Relaxed structures: CoSi63

A second Co atom was put on Si sites at different distances from the first, in Co-doped Si. All runs used one cell of 64 atoms, in which the atoms and the lattice relaxed.

CoSi63 (R3), relaxed in r2SCAN:
{"group": "R3", "cell": {"a": 18.765, "c": 11.412}, "sites": [["Co", "3a", 0, 0, 0.1423], ["Si", "3a", 0, 0, 0.3702], ["Si", "3a", 0, 0, 0.58], ["Si", "3a", 0, 0, 0.9483], ["Si", "9b", 0.0003, 0.4998, 0.602], ["Si", "9b", 0.0019, 0.5002, 0.8976], ["Si", "9b", 0.002, 0.5013, 0.3988], ["Si", "9b", 0.0121, 0.1257, 0.1273], ["Si", "9b", 0.0141, 0.6318, 0.6324], ["Si", "9b", 0.0159, 0.1313, 0.6279], ["Si", "9b", 0.0173, 0.6334, 0.1339], ["Si", "9b", 0.0341, 0.2145, 0.9639], ["Si", "9b", 0.0349, 0.2178, 0.465], ["Si", "9b", 0.0486, 0.8518, 0.1979], ["Si", "9b", 0.0487, 0.8514, 0.704], ["Si", "9b", 0.0489, 0.3486, 0.1983], ["Si", "9b", 0.0517, 0.3509, 0.6981], ["Si", "9b", 0.1292, 0.1148, 0.8751], ["Si", "9b", 0.1354, 0.117, 0.367], ["Si", "9b", 0.1487, 0.7009, 0.7003], ["Si", "9b", 0.1519, 0.7021, 0.2031], ["Si", "9b", 0.1669, 0.8323, 0.4345], ["Si", "9b", 0.1806, 0.4658, 0.962], ["Si", "9b", 0.1863, 0.4698, 0.4641]]}

CoSi63 (R3), relaxed in PBEsol:
{"group": "R3", "cell": {"a": 18.629, "c": 11.337}, "sites": [["Co", "3a", 0, 0, 0.1456], ["Si", "3a", 0, 0, 0.3569], ["Si", "3a", 0, 0, 0.5706], ["Si", "3a", 0, 0, 0.951], ["Si", "9b", 0.0009, 0.5001, 0.6049], ["Si", "9b", 0.0022, 0.5013, 0.3986], ["Si", "9b", 0.0036, 0.5016, 0.8964], ["Si", "9b", 0.0077, 0.1221, 0.1261], ["Si", "9b", 0.0134, 0.6315, 0.633], ["Si", "9b", 0.0151, 0.1302, 0.6249], ["Si", "9b", 0.0167, 0.633, 0.1347], ["Si", "9b", 0.0347, 0.2122, 0.9625], ["Si", "9b", 0.0351, 0.2192, 0.4653], ["Si", "9b", 0.0476, 0.3455, 0.1999], ["Si", "9b", 0.0483, 0.854, 0.1984], ["Si", "9b", 0.0483, 0.8509, 0.7047], ["Si", "9b", 0.0523, 0.3518, 0.6977], ["Si", "9b", 0.1273, 0.1153, 0.8761], ["Si", "9b", 0.1358, 0.1163, 0.3691], ["Si", "9b", 0.1503, 0.7016, 0.7016], ["Si", "9b", 0.1532, 0.7034, 0.2051], ["Si", "9b", 0.1674, 0.8319, 0.4361], ["Si", "9b", 0.1776, 0.4642, 0.9613], ["Si", "9b", 0.1874, 0.471, 0.4622]]}

CoSi31 (R3), close pair, spin-polarized, relaxed in r2SCAN:
{"group": "R3", "cell": {"a": 18.76, "c": 11.303}, "sites": [["Co", "3a", 0, 0, 0.1824], ["Co", "3a", 0, 0, 0.9826], ["Si", "3a", 0, 0, 0.3939], ["Si", "3a", 0, 0, 0.5986], ["Si", "9b", 0.0004, 0.5004, 0.894], ["Si", "9b", 0.0048, 0.5038, 0.3955], ["Si", "9b", 0.0144, 0.6305, 0.6307], ["Si", "9b", 0.0157, 0.1325, 0.6291], ["Si", "9b", 0.0183, 0.1252, 0.1104], ["Si", "9b", 0.0186, 0.6343, 0.1334], ["Si", "9b", 0.0341, 0.2205, 0.9615], ["Si", "9b", 0.0351, 0.2154, 0.4582], ["Si", "9b", 0.0459, 0.8537, 0.7125], ["Si", "9b", 0.0495, 0.8498, 0.1945], ["Si", "9b", 0.0496, 0.3464, 0.6979], ["Si", "9b", 0.0515, 0.3517, 0.1952], ["Si", "9b", 0.1178, 0.1001, 0.8862], ["Si", "9b", 0.134, 0.1176, 0.364], ["Si", "9b", 0.1493, 0.7022, 0.6961], ["Si", "9b", 0.153, 0.7006, 0.2049], ["Si", "9b", 0.1666, 0.8317, 0.4333], ["Si", "9b", 0.167, 0.337, 0.9334], ["Si", "9b", 0.1847, 0.4718, 0.9516], ["Si", "9b", 0.1858, 0.4687, 0.4653]]}

CoSi31 (R3), close pair, spin-polarized, relaxed in PBEsol (doubtful):
{"group": "R3", "cell": {"a": 18.569, "c": 11.161}, "sites": [["Co", "3a", 0, 0, 0.2086], ["Co", "3a", 0, 0, 0.9903], ["Si", "3a", 0, 0, 0.4096], ["Si", "3a", 0, 0, 0.616], ["Si", "9b", 0.0076, 0.507, 0.3942], ["Si", "9b", 0.0107, 0.627, 0.6289], ["Si", "9b", 0.0126, 0.1327, 0.628], ["Si", "9b", 0.0205, 0.6362, 0.1346], ["Si", "9b", 0.0208, 0.1171, 0.1028], ["Si", "9b", 0.0349, 0.2214, 0.9658], ["Si", "9b", 0.0375, 0.2106, 0.4491], ["Si", "9b", 0.0436, 0.8553, 0.7177], ["Si", "9b", 0.0495, 0.3423, 0.6984], ["Si", "9b", 0.0495, 0.8467, 0.1927], ["Si", "9b", 0.052, 0.3562, 0.1901], ["Si", "9b", 0.1153, 0.0948, 0.8893], ["Si", "9b", 0.1306, 0.1201, 0.364], ["Si", "9b", 0.149, 0.7032, 0.6928], ["Si", "9b", 0.1576, 0.7023, 0.2087], ["Si", "9b", 0.1649, 0.8312, 0.4338], ["Si", "9b", 0.1654, 0.3344, 0.2226], ["Si", "9b", 0.1668, 0.3403, 0.9364], ["Si", "9b", 0.1812, 0.4653, 0.4662], ["Si", "9b", 0.1882, 0.0448, 0.2757]]}
